Relaxed structures: Si3N4

In Si3N4, one N atom in 16 (site 4 of 4) was replaced by C or O. All runs used one cell of 28 atoms, in which the atoms and the lattice relaxed.

Si3N4 (P31c), relaxed in LDA (VASP):
{"group": "P31c", "cell": {"a": 7.738, "c": 5.608}, "sites": [["N", "2a", 0, 0, 0.0101], ["N", "2b", "1/3", "2/3", 0.3595], ["N", "6c", 0.0041, 0.3191, 0.2648], ["N", "6c", 0.045, 0.6558, 0.0315], ["Si", "6c", 0.0823, 0.5707, 0.3041], ["Si", "6c", 0.0859, 0.2534, 0.011]]}

C substituting for N (site 4 of 4) in Si3N4 (P31c), 1 in 16, spin-polarized, relaxed in LDA (VASP):
{"group": "P3", "cell": {"a": 7.774, "c": 5.611}, "sites": [["C", "1a", 0, 0, 0.6371], ["N", "1b", "1/3", "2/3", 0.4893], ["N", "1b", "1/3", "2/3", 0.9915], ["N", "1c", "2/3", "1/3", 0.1353], ["N", "3d", 0.0148, 0.3494, 0.2365], ["N", "3d", 0.015, 0.3536, 0.7401], ["N", "3d", 0.2897, 0.2788, 0.9685], ["N", "3d", 0.3853, 0.3252, 0.4667], ["Si", "3d", 0.0802, 0.4987, 0.4891], ["Si", "3d", 0.166, 0.4137, 0.989], ["Si", "3d", 0.2614, 0.1587, 0.6953], ["Si", "3d", 0.4168, 0.2369, 0.1945]]}

O substituting for N (site 4 of 4) in Si3N4 (P31c), 1 in 16, relaxed in LDA (VASP):
{"group": "P3", "cell": {"a": 7.762, "c": 5.607}, "sites": [["N", "1a", 0, 0, 0.0098], ["N", "1a", 0, 0, 0.5097], ["N", "1c", "2/3", "1/3", 0.8561], ["N", "3d", 0.0083, 0.3215, 0.2678], ["N", "3d", 0.0461, 0.6552, 0.0314], ["N", "3d", 0.3191, 0.0041, 0.7654], ["N", "3d", 0.3855, 0.3458, 0.5343], ["O", "1b", "1/3", "2/3", 0.3505], ["Si", "3d", 0.0721, 0.5661, 0.3011], ["Si", "3d", 0.0868, 0.2517, 0.0108], ["Si", "3d", 0.2508, 0.0867, 0.5124], ["Si", "3d", 0.5127, 0.4309, 0.804]]}
